Relaxed structures: Y2Cu4GaAl3

In Y2Cu4GaAl3, one Al atom in 9 (4-fold site) was replaced by Si, Zn or Ge. All runs used one cell of 30 atoms, in which the atoms and the lattice relaxed.

Y2Cu4GaAl3 (C222), relaxed in r2SCAN:
{"group": "C222", "cell": {"a": 5.793, "b": 5.822, "c": 10.086}, "sites": [["Al", "2d", 0, 0, 0.5], ["Al", "4k", 0.25, 0.25, 0.8726], ["Cu", "2a", 0, 0, 0], ["Cu", "2b", 0, 0.5, 0], ["Cu", "4k", 0.25, 0.25, 0.6349], ["Ga", "2c", 0, 0.5, 0.5], ["Y", "4k", 0.25, 0.25, 0.2488]]}

Y2Cu4GaAl3 (C222), relaxed in PBEsol:
{"group": "C222", "cell": {"a": 5.752, "b": 5.775, "c": 10.059}, "sites": [["Al", "2d", 0, 0, 0.5], ["Al", "4k", 0.25, 0.25, 0.8715], ["Cu", "2a", 0, 0, 0], ["Cu", "2b", 0, 0.5, 0], ["Cu", "4k", 0.25, 0.25, 0.6353], ["Ga", "2c", 0, 0.5, 0.5], ["Y", "4k", 0.25, 0.25, 0.2491]]}

Y2Cu4GaAl3 (C222), relaxed in HSE06:
{"group": "C222", "cell": {"a": 5.814, "b": 5.847, "c": 10.193}, "sites": [["Al", "2d", 0, 0, 0.5], ["Al", "4k", 0.25, 0.25, 0.8727], ["Cu", "2a", 0, 0, 0], ["Cu", "2b", 0, 0.5, 0], ["Cu", "4k", 0.25, 0.25, 0.636], ["Ga", "2c", 0, 0.5, 0.5], ["Y", "4k", 0.25, 0.25, 0.2489]]}

Si substituting for Al (4-fold site) in Y2Cu4GaAl3 (C222), 1 in 9, relaxed in r2SCAN:
{"group": "C222", "cell": {"a": 5.787, "b": 17.499, "c": 10.004}, "sites": [["Al", "4h", 0, 0.3314, 0.5], ["Al", "4k", 0.25, 0.25, 0.1169], ["Al", "8l", 0.2489, 0.4187, 0.8665], ["Cu", "2a", 0, 0, 0], ["Cu", "2b", 0, 0.5, 0], ["Cu", "4g", 0, 0.1606, 0], ["Cu", "4g", 0, 0.3394, 0], ["Cu", "4k", 0.25, 0.25, 0.3573], ["Cu", "8l", 0.2422, 0.0822, 0.6266], ["Ga", "2c", 0, 0.5, 0.5], ["Ga", "4h", 0, 0.1718, 0.5], ["Si", "2d", 0, 0, 0.5], ["Y", "4k", 0.25, 0.25, 0.7577], ["Y", "8l", 0.2479, 0.0834, 0.2546]]}

Si substituting for Al (4-fold site) in Y2Cu4GaAl3 (C222), 1 in 9, relaxed in PBEsol:
{"group": "C222", "cell": {"a": 5.748, "b": 17.381, "c": 9.961}, "sites": [["Al", "4h", 0, 0.3311, 0.5], ["Al", "4k", 0.25, 0.25, 0.1164], ["Al", "8l", 0.2486, 0.4191, 0.8646], ["Cu", "2a", 0, 0, 0], ["Cu", "2b", 0, 0.5, 0], ["Cu", "4g", 0, 0.1596, 0], ["Cu", "4g", 0, 0.3403, 0], ["Cu", "4k", 0.25, 0.25, 0.3561], ["Cu", "8l", 0.2422, 0.0825, 0.6263], ["Ga", "2c", 0, 0.5, 0.5], ["Ga", "4h", 0, 0.172, 0.5], ["Si", "2d", 0, 0, 0.5], ["Y", "4k", 0.25, 0.25, 0.7581], ["Y", "8l", 0.2475, 0.0835, 0.2557]]}

Si substituting for Al (4-fold site) in Y2Cu4GaAl3 (C222), 1 in 9, relaxed in HSE06:
{"group": "C222", "cell": {"a": 5.813, "b": 17.601, "c": 10.075}, "sites": [["Al", "4h", 0, 0.3308, 0.5], ["Al", "4k", 0.25, 0.25, 0.1152], ["Al", "8l", 0.2484, 0.4187, 0.8659], ["Cu", "2a", 0, 0, 0], ["Cu", "2b", 0, 0.5, 0], ["Cu", "4g", 0, 0.16, 0], ["Cu", "4g", 0, 0.3399, 0], ["Cu", "4k", 0.25, 0.25, 0.3552], ["Cu", "8l", 0.243, 0.0825, 0.6268], ["Ga", "2c", 0, 0.5, 0.5], ["Ga", "4h", 0, 0.1722, 0.5], ["Si", "2d", 0, 0, 0.5], ["Y", "4k", 0.25, 0.25, 0.759], ["Y", "8l", 0.2469, 0.083, 0.2558]]}

Zn substituting for Al (4-fold site) in Y2Cu4GaAl3 (C222), 1 in 9, relaxed in r2SCAN:
{"group": "C222", "cell": {"a": 5.807, "b": 17.553, "c": 9.997}, "sites": [["Al", "4h", 0, 0.33, 0.5], ["Al", "4k", 0.25, 0.25, 0.118], ["Al", "8l", 0.2496, 0.0813, 0.868], ["Cu", "2a", 0, 0, 0], ["Cu", "2b", 0, 0.5, 0], ["Cu", "4g", 0, 0.1616, 0], ["Cu", "4g", 0, 0.3386, 0], ["Cu", "4k", 0.25, 0.25, 0.3589], ["Cu", "8l", 0.2494, 0.4154, 0.6296], ["Ga", "2c", 0, 0.5, 0.5], ["Ga", "4h", 0, 0.1692, 0.5], ["Y", "4k", 0.25, 0.25, 0.7564], ["Y", "8l", 0.2496, 0.0841, 0.2521], ["Zn", "2d", 0, 0, 0.5]]}

Zn substituting for Al (4-fold site) in Y2Cu4GaAl3 (C222), 1 in 9, relaxed in PBEsol:
{"group": "C222", "cell": {"a": 5.767, "b": 17.371, "c": 9.994}, "sites": [["Al", "4h", 0, 0.3309, 0.5], ["Al", "4k", 0.25, 0.25, 0.1219], ["Al", "8l", 0.2497, 0.0818, 0.868], ["Cu", "2a", 0, 0, 0], ["Cu", "2b", 0, 0.5, 0], ["Cu", "4g", 0, 0.163, 0], ["Cu", "4g", 0, 0.3372, 0], ["Cu", "4k", 0.25, 0.25, 0.3605], ["Cu", "8l", 0.2495, 0.4158, 0.6311], ["Ga", "2c", 0, 0.5, 0.5], ["Ga", "4h", 0, 0.1684, 0.5], ["Y", "4k", 0.25, 0.25, 0.7544], ["Y", "8l", 0.2493, 0.0838, 0.2525], ["Zn", "2d", 0, 0, 0.5]]}

Zn substituting for Al (4-fold site) in Y2Cu4GaAl3 (C222), 1 in 9, relaxed in HSE06:
{"group": "C222", "cell": {"a": 5.858, "b": 17.719, "c": 10.018}, "sites": [["Al", "4h", 0, 0.3298, 0.5], ["Al", "4k", 0.25, 0.25, 0.1179], ["Al", "8l", 0.2492, 0.0815, 0.8691], ["Cu", "2a", 0, 0, 0], ["Cu", "2b", 0, 0.5, 0], ["Cu", "4g", 0, 0.1623, 0], ["Cu", "4g", 0, 0.338, 0], ["Cu", "4k", 0.25, 0.25, 0.3589], ["Cu", "8l", 0.2479, 0.4149, 0.6303], ["Ga", "2c", 0, 0.5, 0.5], ["Ga", "4h", 0, 0.1691, 0.5], ["Y", "4k", 0.25, 0.25, 0.7566], ["Y", "8l", 0.2498, 0.416, 0.2505], ["Zn", "2d", 0, 0, 0.5]]}

Ge substituting for Al (4-fold site) in Y2Cu4GaAl3 (C222), 1 in 9, relaxed in r2SCAN:
{"group": "C222", "cell": {"a": 5.791, "b": 17.513, "c": 10.046}, "sites": [["Al", "4h", 0, 0.3308, 0.5], ["Al", "4k", 0.25, 0.25, 0.1175], ["Al", "8l", 0.2488, 0.4185, 0.868], ["Cu", "2a", 0, 0, 0], ["Cu", "2b", 0, 0.5, 0], ["Cu", "4g", 0, 0.1612, 0], ["Cu", "4g", 0, 0.3387, 0], ["Cu", "4k", 0.25, 0.25, 0.3568], ["Cu", "8l", 0.248, 0.0842, 0.6296], ["Ga", "2c", 0, 0.5, 0.5], ["Ga", "4h", 0, 0.1722, 0.5], ["Ge", "2d", 0, 0, 0.5], ["Y", "4k", 0.25, 0.25, 0.7579], ["Y", "8l", 0.2478, 0.0836, 0.2531]]}

Ge substituting for Al (4-fold site) in Y2Cu4GaAl3 (C222), 1 in 9, relaxed in PBEsol:
{"group": "C222", "cell": {"a": 5.748, "b": 17.382, "c": 10.014}, "sites": [["Al", "4h", 0, 0.3306, 0.5], ["Al", "4k", 0.25, 0.25, 0.1176], ["Al", "8l", 0.2487, 0.4188, 0.8664], ["Cu", "2a", 0, 0, 0], ["Cu", "2b", 0, 0.5, 0], ["Cu", "4g", 0, 0.1605, 0], ["Cu", "4g", 0, 0.3393, 0], ["Cu", "4k", 0.25, 0.25, 0.3559], ["Cu", "8l", 0.248, 0.0843, 0.6296], ["Ga", "2c", 0, 0.5, 0.5], ["Ga", "4h", 0, 0.1721, 0.5], ["Ge", "2d", 0, 0, 0.5], ["Y", "4k", 0.25, 0.25, 0.758], ["Y", "8l", 0.2475, 0.0837, 0.254]]}

Ge substituting for Al (4-fold site) in Y2Cu4GaAl3 (C222), 1 in 9, relaxed in HSE06:
{"group": "C222", "cell": {"a": 5.804, "b": 17.55, "c": 10.181}, "sites": [["Al", "4h", 0, 0.3311, 0.5], ["Al", "4k", 0.25, 0.25, 0.1189], ["Al", "8l", 0.2486, 0.4181, 0.8688], ["Cu", "2a", 0, 0, 0], ["Cu", "2b", 0, 0.5, 0], ["Cu", "4g", 0, 0.1622, 0], ["Cu", "4g", 0, 0.3378, 0], ["Cu", "4k", 0.25, 0.25, 0.3562], ["Cu", "8l", 0.2493, 0.0841, 0.632], ["Ga", "2c", 0, 0.5, 0.5], ["Ga", "4h", 0, 0.1716, 0.5], ["Ge", "2d", 0, 0, 0.5], ["Y", "4k", 0.25, 0.25, 0.7576], ["Y", "8l", 0.2466, 0.0832, 0.2532]]}
